Relaxed structures: Ga3Al20InSb24

A second In atom was put on Al sites at different distances from the first, in In-doped GaAl7Sb8. All runs used one cell of 48 atoms, in which the atoms and the lattice relaxed.

Ga3Al20InSb24 (P31m), relaxed in HSE06:
{"group": "P31m", "cell": {"a": 7.547, "c": 28.697}, "sites": [["Al", "1a", 0, 0, 0.5004], ["Al", "1a", 0, 0, 0.7502], ["Al", "2b", "1/3", "2/3", 0.2501], ["Al", "2b", "1/3", "2/3", 0.5013], ["Al", "2b", "1/3", "2/3", 0.7503], ["Al", "3c", 0, 0.3329, 0.6256], ["Al", "3c", 0, 0.3329, 0.8749], ["Al", "3c", 0, 0.3357, 0.1234], ["Al", "3c", 0, 0.3359, 0.3763], ["Ga", "1a", 0, 0, 0.0003], ["Ga", "2b", "1/3", "2/3", 0.999], ["In", "1a", 0, 0, 0.2501], ["Sb", "1a", 0, 0, 0.0936], ["Sb", "1a", 0, 0, 0.348], ["Sb", "1a", 0, 0, 0.5939], ["Sb", "1a", 0, 0, 0.8435], ["Sb", "2b", "1/3", "2/3", 0.0918], ["Sb", "2b", "1/3", "2/3", 0.3438], ["Sb", "2b", "1/3", "2/3", 0.5946], ["Sb", "2b", "1/3", "2/3", 0.8437], ["Sb", "3c", 0, 0.3326, 0.9683], ["Sb", "3c", 0, 0.3333, 0.719], ["Sb", "3c", 0, 0.3347, 0.4697], ["Sb", "3c", 0, 0.3479, 0.2166]]}

Ga3Al20InSb24 (P31m), relaxed in PBEsol:
{"group": "P31m", "cell": {"a": 7.527, "c": 28.629}, "sites": [["Al", "1a", 0, 0, 0.2496], ["Al", "1a", 0, 0, 0.4997], ["Al", "2b", "1/3", "2/3", 0.2495], ["Al", "2b", "1/3", "2/3", 0.4987], ["Al", "2b", "1/3", "2/3", 0.7499], ["Al", "3c", 0, 0.664, 0.6238], ["Al", "3c", 0, 0.6644, 0.8768], ["Al", "3c", 0, 0.6671, 0.1249], ["Al", "3c", 0, 0.6672, 0.3743], ["Ga", "1a", 0, 0, 0.9997], ["Ga", "2b", "1/3", "2/3", 0.001], ["In", "1a", 0, 0, 0.7499], ["Sb", "1a", 0, 0, 0.1563], ["Sb", "1a", 0, 0, 0.4061], ["Sb", "1a", 0, 0, 0.6521], ["Sb", "1a", 0, 0, 0.9066], ["Sb", "2b", "1/3", "2/3", 0.1561], ["Sb", "2b", "1/3", "2/3", 0.4054], ["Sb", "2b", "1/3", "2/3", 0.6564], ["Sb", "2b", "1/3", "2/3", 0.9084], ["Sb", "3c", 0, 0.6523, 0.7836], ["Sb", "3c", 0, 0.6652, 0.5304], ["Sb", "3c", 0, 0.6667, 0.2809], ["Sb", "3c", 0, 0.6675, 0.0315]]}

Ga3Al20InSb24 (P31m), relaxed in r2SCAN:
{"group": "P31m", "cell": {"a": 7.552, "c": 28.754}, "sites": [["Al", "1a", 0, 0, 0.2496], ["Al", "1a", 0, 0, 0.4996], ["Al", "2b", "1/3", "2/3", 0.2495], ["Al", "2b", "1/3", "2/3", 0.4987], ["Al", "2b", "1/3", "2/3", 0.75], ["Al", "3c", 0, 0.6641, 0.6237], ["Al", "3c", 0, 0.6643, 0.8767], ["Al", "3c", 0, 0.6671, 0.1249], ["Al", "3c", 0, 0.6671, 0.3743], ["Ga", "1a", 0, 0, 0.9997], ["Ga", "2b", "1/3", "2/3", 0.0009], ["In", "1a", 0, 0, 0.7499], ["Sb", "1a", 0, 0, 0.1564], ["Sb", "1a", 0, 0, 0.4061], ["Sb", "1a", 0, 0, 0.6521], ["Sb", "1a", 0, 0, 0.9066], ["Sb", "2b", "1/3", "2/3", 0.1562], ["Sb", "2b", "1/3", "2/3", 0.4055], ["Sb", "2b", "1/3", "2/3", 0.6564], ["Sb", "2b", "1/3", "2/3", 0.9084], ["Sb", "3c", 0, 0.6519, 0.7836], ["Sb", "3c", 0, 0.6653, 0.5304], ["Sb", "3c", 0, 0.6667, 0.281], ["Sb", "3c", 0, 0.6674, 0.0316]]}

Ga3Al20InSb24 (P31m), relaxed in r2SCAN+D3(BJ)-ATM:
{"group": "P31m", "cell": {"a": 7.521, "c": 28.642}, "sites": [["Al", "1a", 0, 0, 0.5004], ["Al", "1a", 0, 0, 0.7504], ["Al", "2b", "1/3", "2/3", 0.2501], ["Al", "2b", "1/3", "2/3", 0.5013], ["Al", "2b", "1/3", "2/3", 0.7505], ["Al", "3c", 0, 0.3329, 0.6257], ["Al", "3c", 0, 0.3329, 0.8751], ["Al", "3c", 0, 0.3356, 0.1233], ["Al", "3c", 0, 0.336, 0.3763], ["Ga", "1a", 0, 0, 0.0003], ["Ga", "2b", "1/3", "2/3", 0.9991], ["In", "1a", 0, 0, 0.2501], ["Sb", "1a", 0, 0, 0.0934], ["Sb", "1a", 0, 0, 0.3479], ["Sb", "1a", 0, 0, 0.5939], ["Sb", "1a", 0, 0, 0.8436], ["Sb", "2b", "1/3", "2/3", 0.0916], ["Sb", "2b", "1/3", "2/3", 0.3436], ["Sb", "2b", "1/3", "2/3", 0.5945], ["Sb", "2b", "1/3", "2/3", 0.8438], ["Sb", "3c", 0, 0.3326, 0.9684], ["Sb", "3c", 0, 0.3333, 0.719], ["Sb", "3c", 0, 0.3348, 0.4696], ["Sb", "3c", 0, 0.3482, 0.2164]]}

Ga3Al19In2Sb24 (P31m), close pair, relaxed in HSE06:
{"group": "P31m", "cell": {"a": 7.565, "c": 28.776}, "sites": [["Al", "1a", 0, 0, 0.2497], ["Al", "1a", 0, 0, 0.4975], ["Al", "1a", 0, 0, 0.7498], ["Al", "2b", "1/3", "2/3", 0.2497], ["Al", "2b", "1/3", "2/3", 0.4984], ["Al", "3c", 0, 0.6663, 0.3739], ["Al", "3c", 0, 0.6663, 0.1256], ["Al", "3c", 0, 0.669, 0.8781], ["Al", "3c", 0, 0.6694, 0.6223], ["Ga", "1a", 0, 0, 0.0024], ["Ga", "2b", "1/3", "2/3", 0.0011], ["In", "2b", "1/3", "2/3", 0.7494], ["Sb", "1a", 0, 0, 0.1565], ["Sb", "1a", 0, 0, 0.4045], ["Sb", "1a", 0, 0, 0.656], ["Sb", "1a", 0, 0, 0.9099], ["Sb", "2b", "1/3", "2/3", 0.1567], ["Sb", "2b", "1/3", "2/3", 0.4052], ["Sb", "2b", "1/3", "2/3", 0.6516], ["Sb", "2b", "1/3", "2/3", 0.9082], ["Sb", "3c", 0, 0.6659, 0.0324], ["Sb", "3c", 0, 0.6666, 0.2808], ["Sb", "3c", 0, 0.6681, 0.5291], ["Sb", "3c", 0, 0.6807, 0.7853]]}

Ga3Al19In2Sb24 (P31m), close pair, relaxed in PBEsol:
{"group": "P31m", "cell": {"a": 7.545, "c": 28.706}, "sites": [["Al", "1a", 0, 0, 0.2502], ["Al", "1a", 0, 0, 0.5026], ["Al", "1a", 0, 0, 0.7505], ["Al", "2b", "1/3", "2/3", 0.5015], ["Al", "2b", "1/3", "2/3", 0.7504], ["Al", "3c", 0, 0.3305, 0.3775], ["Al", "3c", 0, 0.3311, 0.1218], ["Al", "3c", 0, 0.3337, 0.8746], ["Al", "3c", 0, 0.3338, 0.6261], ["Ga", "1a", 0, 0, 0.9976], ["Ga", "2b", "1/3", "2/3", 0.999], ["In", "2b", "1/3", "2/3", 0.2505], ["Sb", "1a", 0, 0, 0.0899], ["Sb", "1a", 0, 0, 0.3439], ["Sb", "1a", 0, 0, 0.5955], ["Sb", "1a", 0, 0, 0.8437], ["Sb", "2b", "1/3", "2/3", 0.0917], ["Sb", "2b", "1/3", "2/3", 0.3482], ["Sb", "2b", "1/3", "2/3", 0.5948], ["Sb", "2b", "1/3", "2/3", 0.8435], ["Sb", "3c", 0, 0.3194, 0.2146], ["Sb", "3c", 0, 0.3319, 0.4708], ["Sb", "3c", 0, 0.3334, 0.7193], ["Sb", "3c", 0, 0.3342, 0.9678]]}

Ga3Al19In2Sb24 (P31m), close pair, relaxed in r2SCAN:
{"group": "P31m", "cell": {"a": 7.57, "c": 28.834}, "sites": [["Al", "1a", 0, 0, 0.2495], ["Al", "1a", 0, 0, 0.4974], ["Al", "1a", 0, 0, 0.7499], ["Al", "2b", "1/3", "2/3", 0.2496], ["Al", "2b", "1/3", "2/3", 0.4984], ["Al", "3c", 0, 0.6663, 0.3738], ["Al", "3c", 0, 0.6663, 0.1254], ["Al", "3c", 0, 0.669, 0.8782], ["Al", "3c", 0, 0.6695, 0.6224], ["Ga", "1a", 0, 0, 0.0023], ["Ga", "2b", "1/3", "2/3", 0.001], ["In", "2b", "1/3", "2/3", 0.7495], ["Sb", "1a", 0, 0, 0.1564], ["Sb", "1a", 0, 0, 0.4046], ["Sb", "1a", 0, 0, 0.6562], ["Sb", "1a", 0, 0, 0.9101], ["Sb", "2b", "1/3", "2/3", 0.1566], ["Sb", "2b", "1/3", "2/3", 0.4052], ["Sb", "2b", "1/3", "2/3", 0.6517], ["Sb", "2b", "1/3", "2/3", 0.9083], ["Sb", "3c", 0, 0.6659, 0.0323], ["Sb", "3c", 0, 0.6666, 0.2807], ["Sb", "3c", 0, 0.6681, 0.5292], ["Sb", "3c", 0, 0.6808, 0.7855]]}

Ga3Al19In2Sb24 (P31m), close pair, relaxed in r2SCAN+D3(BJ)-ATM:
{"group": "P31m", "cell": {"a": 7.539, "c": 28.722}, "sites": [["Al", "1a", 0, 0, 0.2495], ["Al", "1a", 0, 0, 0.4974], ["Al", "1a", 0, 0, 0.7498], ["Al", "2b", "1/3", "2/3", 0.2496], ["Al", "2b", "1/3", "2/3", 0.4984], ["Al", "3c", 0, 0.6662, 0.3738], ["Al", "3c", 0, 0.6663, 0.1254], ["Al", "3c", 0, 0.669, 0.8782], ["Al", "3c", 0, 0.6696, 0.6224], ["Ga", "1a", 0, 0, 0.0023], ["Ga", "2b", "1/3", "2/3", 0.001], ["In", "2b", "1/3", "2/3", 0.7494], ["Sb", "1a", 0, 0, 0.1564], ["Sb", "1a", 0, 0, 0.4045], ["Sb", "1a", 0, 0, 0.6562], ["Sb", "1a", 0, 0, 0.9102], ["Sb", "2b", "1/3", "2/3", 0.1566], ["Sb", "2b", "1/3", "2/3", 0.4052], ["Sb", "2b", "1/3", "2/3", 0.6517], ["Sb", "2b", "1/3", "2/3", 0.9084], ["Sb", "3c", 0, 0.6659, 0.0323], ["Sb", "3c", 0, 0.6666, 0.2807], ["Sb", "3c", 0, 0.6681, 0.5292], ["Sb", "3c", 0, 0.6808, 0.7855]]}

Ga3Al19In2Sb24 (P31m), middle pair, relaxed in HSE06:
{"group": "P31m", "cell": {"a": 7.565, "c": 28.767}, "sites": [["Al", "1a", 0, 0, 0.2495], ["Al", "2b", "1/3", "2/3", 0.2485], ["Al", "2b", "1/3", "2/3", 0.4985], ["Al", "2b", "1/3", "2/3", 0.7512], ["Al", "3c", 0, 0.6617, 0.6251], ["Al", "3c", 0, 0.6646, 0.3731], ["Al", "3c", 0, 0.6647, 0.877], ["Al", "3c", 0, 0.6674, 0.1247], ["Ga", "1a", 0, 0, 0.9998], ["Ga", "2b", "1/3", "2/3", 0.001], ["In", "1a", 0, 0, 0.4996], ["In", "1a", 0, 0, 0.7497], ["Sb", "1a", 0, 0, 0.1562], ["Sb", "1a", 0, 0, 0.4017], ["Sb", "1a", 0, 0, 0.6517], ["Sb", "1a", 0, 0, 0.9068], ["Sb", "2b", "1/3", "2/3", 0.1554], ["Sb", "2b", "1/3", "2/3", 0.4052], ["Sb", "2b", "1/3", "2/3", 0.6579], ["Sb", "2b", "1/3", "2/3", 0.9083], ["Sb", "3c", 0, 0.6506, 0.5321], ["Sb", "3c", 0, 0.6532, 0.784], ["Sb", "3c", 0, 0.6654, 0.2799], ["Sb", "3c", 0, 0.6675, 0.0315]]}

Ga3Al19In2Sb24 (P31m), middle pair, relaxed in PBEsol:
{"group": "P31m", "cell": {"a": 7.544, "c": 28.698}, "sites": [["Al", "1a", 0, 0, 0.2495], ["Al", "2b", "1/3", "2/3", 0.2484], ["Al", "2b", "1/3", "2/3", 0.4984], ["Al", "2b", "1/3", "2/3", 0.7513], ["Al", "3c", 0, 0.6616, 0.6251], ["Al", "3c", 0, 0.6646, 0.3731], ["Al", "3c", 0, 0.6648, 0.8772], ["Al", "3c", 0, 0.6676, 0.1245], ["Ga", "1a", 0, 0, 0.9998], ["Ga", "2b", "1/3", "2/3", 0.001], ["In", "1a", 0, 0, 0.4996], ["In", "1a", 0, 0, 0.7497], ["Sb", "1a", 0, 0, 0.1562], ["Sb", "1a", 0, 0, 0.4018], ["Sb", "1a", 0, 0, 0.6517], ["Sb", "1a", 0, 0, 0.9069], ["Sb", "2b", "1/3", "2/3", 0.1553], ["Sb", "2b", "1/3", "2/3", 0.4052], ["Sb", "2b", "1/3", "2/3", 0.658], ["Sb", "2b", "1/3", "2/3", 0.9085], ["Sb", "3c", 0, 0.6507, 0.5321], ["Sb", "3c", 0, 0.6536, 0.7842], ["Sb", "3c", 0, 0.6653, 0.2799], ["Sb", "3c", 0, 0.6676, 0.0313]]}

Ga3Al19In2Sb24 (P31m), middle pair, relaxed in r2SCAN:
{"group": "P31m", "cell": {"a": 7.57, "c": 28.824}, "sites": [["Al", "1a", 0, 0, 0.2494], ["Al", "2b", "1/3", "2/3", 0.2484], ["Al", "2b", "1/3", "2/3", 0.4985], ["Al", "2b", "1/3", "2/3", 0.7513], ["Al", "3c", 0, 0.6616, 0.6251], ["Al", "3c", 0, 0.6646, 0.3731], ["Al", "3c", 0, 0.6647, 0.8771], ["Al", "3c", 0, 0.6674, 0.1245], ["Ga", "1a", 0, 0, 0.9997], ["Ga", "2b", "1/3", "2/3", 0.0009], ["In", "1a", 0, 0, 0.4996], ["In", "1a", 0, 0, 0.7498], ["Sb", "1a", 0, 0, 0.1561], ["Sb", "1a", 0, 0, 0.4017], ["Sb", "1a", 0, 0, 0.6517], ["Sb", "1a", 0, 0, 0.9069], ["Sb", "2b", "1/3", "2/3", 0.1554], ["Sb", "2b", "1/3", "2/3", 0.4052], ["Sb", "2b", "1/3", "2/3", 0.658], ["Sb", "2b", "1/3", "2/3", 0.9085], ["Sb", "3c", 0, 0.6504, 0.5322], ["Sb", "3c", 0, 0.653, 0.7842], ["Sb", "3c", 0, 0.6654, 0.2799], ["Sb", "3c", 0, 0.6675, 0.0314]]}

Ga3Al19In2Sb24 (P31m), middle pair, relaxed in r2SCAN+D3(BJ)-ATM:
{"group": "P31m", "cell": {"a": 7.538, "c": 28.711}, "sites": [["Al", "1a", 0, 0, 0.2494], ["Al", "2b", "1/3", "2/3", 0.2484], ["Al", "2b", "1/3", "2/3", 0.4984], ["Al", "2b", "1/3", "2/3", 0.7512], ["Al", "3c", 0, 0.6616, 0.6251], ["Al", "3c", 0, 0.6646, 0.373], ["Al", "3c", 0, 0.6647, 0.8771], ["Al", "3c", 0, 0.6675, 0.1245], ["Ga", "1a", 0, 0, 0.9997], ["Ga", "2b", "1/3", "2/3", 0.0009], ["In", "1a", 0, 0, 0.4996], ["In", "1a", 0, 0, 0.7497], ["Sb", "1a", 0, 0, 0.1562], ["Sb", "1a", 0, 0, 0.4017], ["Sb", "1a", 0, 0, 0.6517], ["Sb", "1a", 0, 0, 0.9069], ["Sb", "2b", "1/3", "2/3", 0.1553], ["Sb", "2b", "1/3", "2/3", 0.4052], ["Sb", "2b", "1/3", "2/3", 0.6581], ["Sb", "2b", "1/3", "2/3", 0.9085], ["Sb", "3c", 0, 0.6503, 0.5322], ["Sb", "3c", 0, 0.653, 0.7842], ["Sb", "3c", 0, 0.6653, 0.2799], ["Sb", "3c", 0, 0.6675, 0.0314]]}

Ga3Al19In2Sb24 (P3), far pair, relaxed in HSE06:
{"group": "P3", "cell": {"a": 7.565, "c": 28.767}, "sites": [["Al", "1a", 0, 0, 0.2486], ["Al", "1a", 0, 0, 0.4995], ["Al", "1b", "1/3", "2/3", 0.2485], ["Al", "1b", "1/3", "2/3", 0.4985], ["Al", "1b", "1/3", "2/3", 0.7512], ["Al", "1c", "2/3", "1/3", 0.2494], ["Al", "1c", "2/3", "1/3", 0.7499], ["Al", "3d", 0.0025, 0.6666, 0.6251], ["Al", "3d", 0.0025, 0.6696, 0.3731], ["Al", "3d", 0.3334, 0.333, 0.1247], ["Al", "3d", 0.3361, 0.3357, 0.877], ["Ga", "1a", 0, 0, 0.9997], ["Ga", "1b", "1/3", "2/3", 0.001], ["Ga", "1c", "2/3", "1/3", 0.001], ["In", "1a", 0, 0, 0.7513], ["In", "1c", "2/3", "1/3", 0.4985], ["Sb", "1a", 0, 0, 0.1556], ["Sb", "1a", 0, 0, 0.4058], ["Sb", "1a", 0, 0, 0.6537], ["Sb", "1a", 0, 0, 0.9066], ["Sb", "1b", "1/3", "2/3", 0.1554], ["Sb", "1b", "1/3", "2/3", 0.4052], ["Sb", "1b", "1/3", "2/3", 0.6579], ["Sb", "1b", "1/3", "2/3", 0.9083], ["Sb", "1c", "2/3", "1/3", 0.156], ["Sb", "1c", "2/3", "1/3", 0.401], ["Sb", "1c", "2/3", "1/3", 0.6561], ["Sb", "1c", "2/3", "1/3", 0.9085], ["Sb", "3d", 0.0014, 0.6681, 0.2799], ["Sb", "3d", 0.0146, 0.6798, 0.5321], ["Sb", "3d", 0.3327, 0.3326, 0.0315], ["Sb", "3d", 0.3489, 0.3479, 0.784]]}

Ga3Al19In2Sb24 (P3), far pair, relaxed in PBEsol:
{"group": "P3", "cell": {"a": 7.545, "c": 28.698}, "sites": [["Al", "1a", 0, 0, 0.2484], ["Al", "1a", 0, 0, 0.4995], ["Al", "1b", "1/3", "2/3", 0.2484], ["Al", "1b", "1/3", "2/3", 0.4984], ["Al", "1b", "1/3", "2/3", 0.7513], ["Al", "1c", "2/3", "1/3", 0.2494], ["Al", "1c", "2/3", "1/3", 0.7499], ["Al", "3d", 0.0024, 0.6664, 0.6251], ["Al", "3d", 0.0026, 0.6699, 0.3731], ["Al", "3d", 0.3334, 0.3329, 0.1245], ["Al", "3d", 0.336, 0.3356, 0.8771], ["Ga", "1a", 0, 0, 0.9997], ["Ga", "1b", "1/3", "2/3", 0.001], ["Ga", "1c", "2/3", "1/3", 0.0011], ["In", "1a", 0, 0, 0.7514], ["In", "1c", "2/3", "1/3", 0.4985], ["Sb", "1a", 0, 0, 0.1554], ["Sb", "1a", 0, 0, 0.4059], ["Sb", "1a", 0, 0, 0.6538], ["Sb", "1a", 0, 0, 0.9067], ["Sb", "1b", "1/3", "2/3", 0.1553], ["Sb", "1b", "1/3", "2/3", 0.4051], ["Sb", "1b", "1/3", "2/3", 0.658], ["Sb", "1b", "1/3", "2/3", 0.9085], ["Sb", "1c", "2/3", "1/3", 0.156], ["Sb", "1c", "2/3", "1/3", 0.4009], ["Sb", "1c", "2/3", "1/3", 0.6561], ["Sb", "1c", "2/3", "1/3", 0.9087], ["Sb", "3d", 0.0014, 0.6682, 0.2799], ["Sb", "3d", 0.0144, 0.6795, 0.5321], ["Sb", "3d", 0.3326, 0.3325, 0.0313], ["Sb", "3d", 0.3488, 0.3478, 0.7841]]}

Ga3Al19In2Sb24 (P3), far pair, relaxed in r2SCAN:
{"group": "P3", "cell": {"a": 7.57, "c": 28.824}, "sites": [["Al", "1a", 0, 0, 0.2485], ["Al", "1a", 0, 0, 0.4995], ["Al", "1b", "1/3", "2/3", 0.2484], ["Al", "1b", "1/3", "2/3", 0.4985], ["Al", "1b", "1/3", "2/3", 0.7512], ["Al", "1c", "2/3", "1/3", 0.2493], ["Al", "1c", "2/3", "1/3", 0.75], ["Al", "3d", 0.0025, 0.6666, 0.6251], ["Al", "3d", 0.0025, 0.6696, 0.3731], ["Al", "3d", "1/3", 0.333, 0.1245], ["Al", "3d", 0.3361, 0.3357, 0.8771], ["Ga", "1a", 0, 0, 0.9996], ["Ga", "1b", "1/3", "2/3", 0.0009], ["Ga", "1c", "2/3", "1/3", 0.0009], ["In", "1a", 0, 0, 0.7513], ["In", "1c", "2/3", "1/3", 0.4985], ["Sb", "1a", 0, 0, 0.1555], ["Sb", "1a", 0, 0, 0.4059], ["Sb", "1a", 0, 0, 0.6538], ["Sb", "1a", 0, 0, 0.9067], ["Sb", "1b", "1/3", "2/3", 0.1553], ["Sb", "1b", "1/3", "2/3", 0.4052], ["Sb", "1b", "1/3", "2/3", 0.658], ["Sb", "1b", "1/3", "2/3", 0.9085], ["Sb", "1c", "2/3", "1/3", 0.1559], ["Sb", "1c", "2/3", "1/3", 0.401], ["Sb", "1c", "2/3", "1/3", 0.6562], ["Sb", "1c", "2/3", "1/3", 0.9087], ["Sb", "3d", 0.0014, 0.6681, 0.2799], ["Sb", "3d", 0.0148, 0.68, 0.5322], ["Sb", "3d", 0.3327, 0.3326, 0.0314], ["Sb", "3d", 0.3491, 0.3482, 0.7842]]}

Ga3Al19In2Sb24 (P3), far pair, relaxed in r2SCAN+D3(BJ)-ATM:
{"group": "P3", "cell": {"a": 7.539, "c": 28.712}, "sites": [["Al", "1a", 0, 0, 0.2501], ["Al", "1a", 0, 0, 0.7507], ["Al", "1b", "1/3", "2/3", 0.5006], ["Al", "1b", "1/3", "2/3", 0.7516], ["Al", "1c", "2/3", "1/3", 0.2488], ["Al", "1c", "2/3", "1/3", 0.5016], ["Al", "1c", "2/3", "1/3", 0.7516], ["Al", "3d", 0.0004, 0.3333, 0.8755], ["Al", "3d", 0.0005, 0.3364, 0.627], ["Al", "3d", 0.3329, 0.0023, 0.1229], ["Al", "3d", 0.3358, 0.0026, 0.3749], ["Ga", "1a", 0, 0, 0.999], ["Ga", "1b", "1/3", "2/3", 0.0004], ["Ga", "1c", "2/3", "1/3", 0.9991], ["In", "1a", 0, 0, 0.5015], ["In", "1b", "1/3", "2/3", 0.2486], ["Sb", "1a", 0, 0, 0.0913], ["Sb", "1a", 0, 0, 0.3438], ["Sb", "1a", 0, 0, 0.5991], ["Sb", "1a", 0, 0, 0.844], ["Sb", "1b", "1/3", "2/3", 0.0933], ["Sb", "1b", "1/3", "2/3", 0.3462], ["Sb", "1b", "1/3", "2/3", 0.5941], ["Sb", "1b", "1/3", "2/3", 0.8445], ["Sb", "1c", "2/3", "1/3", 0.0915], ["Sb", "1c", "2/3", "1/3", 0.342], ["Sb", "1c", "2/3", "1/3", 0.5948], ["Sb", "1c", "2/3", "1/3", 0.8447], ["Sb", "3d", 0.0001, 0.3348, 0.7201], ["Sb", "3d", 0.0008, 0.334, 0.9686], ["Sb", "3d", 0.3324, 0.0149, 0.2158], ["Sb", "3d", 0.3481, 0.0015, 0.4678]]}
